Trigonal Cu2SnBi from first principles

Cu2SnBi was modelled from Cu2SnBi (P-3m1; itself made from SnCu by substitution) by rearranging the Sn and Bi atoms into a pattern of space group P-3m1.

How was it computed?
Structure relaxed by r2SCAN in the program VASP. Relaxed separately: PBEsol (VASP) and the machine-learned potential PET-OMat-S.

Computing times, on virtual CPUs of a shared Intel Xeon server
Method | k-points | One run
r2SCAN (VASP) | 8×8×2 | not given
r2SCAN (GPAW) | 8×8×2 | 18 min on 8 CPUs
PBEsol (VASP) | 8×8×2 | not given
PET-OMat-S | n/a | under 1 s on 1 CPU
One run is the wall time to compute the 16-atom cell from scratch, at fixed geometry with those k-points, plus any analysis of its bands, orbitals and charges, which differs between methods.

The density of states is a broadened average over interpolated bands, and can be 20% or more from the value at the Fermi level itself. The k-mesh alone can make changes of about 3% in the density of states, so its trend here is hardly resolved.

Where are the atoms?
The crystal is trigonal, P-3m1 (No. 164), with a = 4.247 Å, c = 20.495 Å. Its sites are Cu 2c (0, 0, 0.2418), 2c (0, 0, 0.1208), 2c (0, 0, 0.3706), 1a (0, 0, 0), 1b (0, 0, 1/2); Sn 2d (2/3, 1/3, 0.1796), 2d (1/3, 2/3, 0.0598); Bi 2d (1/3, 2/3, 0.3051), 2d (2/3, 1/3, 0.4359).

What is known of its stability?
At 0 K, PET-OMat-S finds no imaginary vibration in a supercell of 64 atoms. In r2SCAN it is unstable against its elements.

What does the calculation predict?
Property | r2SCAN | PBEsol | PET-OMat-S
Formation energy (eV/atom) | 0.085 | 0.022 | 0.065
Volume per atom (Å³) | 20.01 | 19.60 | 20.61
Bulk modulus (GPa) | n/a | n/a | 67
Density of states within 0.4 eV of E_F (states/eV per atom) | 0.36 | 0.37 | n/a

It has no band gap in r2SCAN.